Relaxed structures: TaZn3

In TaZn3, a fraction x of the Ta atoms was replaced by Nb. Every composition used one cell of 16 atoms with 4 of these sites, and the atoms and the lattice relaxed.

Ta3NbZn12 (P-6m2), relaxed in PBEsol:
{"group": "P-6m2", "cell": {"a": 5.641, "c": 8.82}, "sites": [["Nb", "1a", 0, 0, 0], ["Ta", "3j", 0.5, 0.0001, 0], ["Zn", "1b", 0, 0, 0.5], ["Zn", "2i", "2/3", "1/3", 0.2618], ["Zn", "3k", 0.5002, 0.0003, 0.5], ["Zn", "6n", 0.1666, 0.3333, 0.2623]]}

Ta3NbZn12 (P-6m2), relaxed in HSE06:
{"group": "P-6m2", "cell": {"a": 5.736, "c": 8.971}, "sites": [["Nb", "1a", 0, 0, 0], ["Ta", "3j", 0.0001, 0.5001, 0], ["Zn", "1b", 0, 0, 0.5], ["Zn", "2i", "2/3", "1/3", 0.2594], ["Zn", "3k", 0.5001, 0.0003, 0.5], ["Zn", "6n", 0.1666, 0.3332, 0.2597]]}

TaNbZn6 (Pmm2), relaxed in r2SCAN (doubtful: the result may have an error that comes from the set-up or the analysis):
{"group": "Pmm2", "cell": {"a": 2.807, "b": 8.886, "c": 4.959}, "sites": [["Nb", "1a", 0, 0, 0.9976], ["Ta", "1c", 0.5, 0, 0.4977], ["Zn", "1b", 0, 0.5, 0.9995], ["Zn", "1d", 0.5, 0.5, 0.5007], ["Zn", "2g", 0, 0.262, 0.6675], ["Zn", "2h", 0.5, 0.263, 0.1681]]}

TaNbZn6 (Pmm2), relaxed in PBEsol (doubtful: the result may have an error that comes from the set-up or the analysis):
{"group": "Pmm2", "cell": {"a": 2.791, "b": 8.839, "c": 4.919}, "sites": [["Nb", "1a", 0, 0, 0.9979], ["Ta", "1c", 0.5, 0, 0.4981], ["Zn", "1b", 0, 0.5, 0.9996], ["Zn", "1d", 0.5, 0.5, 0.5003], ["Zn", "2g", 0, 0.2618, 0.6676], ["Zn", "2h", 0.5, 0.2625, 0.1677]]}

TaNbZn6 (Pmm2), relaxed in HSE06 (doubtful: the result may have an error that comes from the set-up or the analysis):
{"group": "Pmm2", "cell": {"a": 2.857, "b": 8.988, "c": 4.971}, "sites": [["Nb", "1a", 0, 0, 0.9991], ["Ta", "1c", 0.5, 0, 0.4995], ["Zn", "1b", 0, 0.5, 0.9998], ["Zn", "1d", 0.5, 0.5, 0.5001], ["Zn", "2g", 0, 0.2593, 0.6676], ["Zn", "2h", 0.5, 0.2598, 0.1664]]}

TaNb3Zn12 (P-6m2), unstable to distortion according to a learned potential, relaxed in PBEsol:
{"group": "P-6m2", "cell": {"a": 5.621, "c": 8.854}, "sites": [["Nb", "3j", 0.3334, 0.1667, 0], ["Ta", "1c", "1/3", "2/3", 0], ["Zn", "1d", "1/3", "2/3", 0.5], ["Zn", "2g", 0, 0, 0.2627], ["Zn", "3k", 0.3337, 0.1669, 0.5], ["Zn", "6n", 0, 0.5, 0.262]]}

TaNb3Zn12 (P-6m2), unstable to distortion according to a learned potential, relaxed in HSE06:
{"group": "P-6m2", "cell": {"a": 5.712, "c": 9.014}, "sites": [["Nb", "3j", 0.334, 0.167, 0], ["Ta", "1c", "1/3", "2/3", 0], ["Zn", "1d", "1/3", "2/3", 0.5], ["Zn", "2g", 0, 0, 0.26], ["Zn", "3k", 0.3337, 0.1669, 0.5], ["Zn", "6n", 0.0001, 0.5001, 0.2595]]}

NbZn3 (P-6m2), relaxed in r2SCAN:
{"group": "P-6m2", "cell": {"a": 2.826, "c": 8.931}, "sites": [["Nb", "1a", 0, 0, 0], ["Zn", "1b", 0, 0, 0.5], ["Zn", "2i", "2/3", "1/3", 0.2629]]}

NbZn3 (P-6m2), relaxed in PBEsol:
{"group": "P-6m2", "cell": {"a": 2.806, "c": 8.871}, "sites": [["Nb", "1a", 0, 0, 0], ["Zn", "1b", 0, 0, 0.5], ["Zn", "2h", "1/3", "2/3", 0.2622]]}

NbZn3 (P-6m2), relaxed in HSE06:
{"group": "P-6m2", "cell": {"a": 2.846, "c": 9.046}, "sites": [["Nb", "1a", 0, 0, 0], ["Zn", "1b", 0, 0, 0.5], ["Zn", "2h", "1/3", "2/3", 0.2597]]}
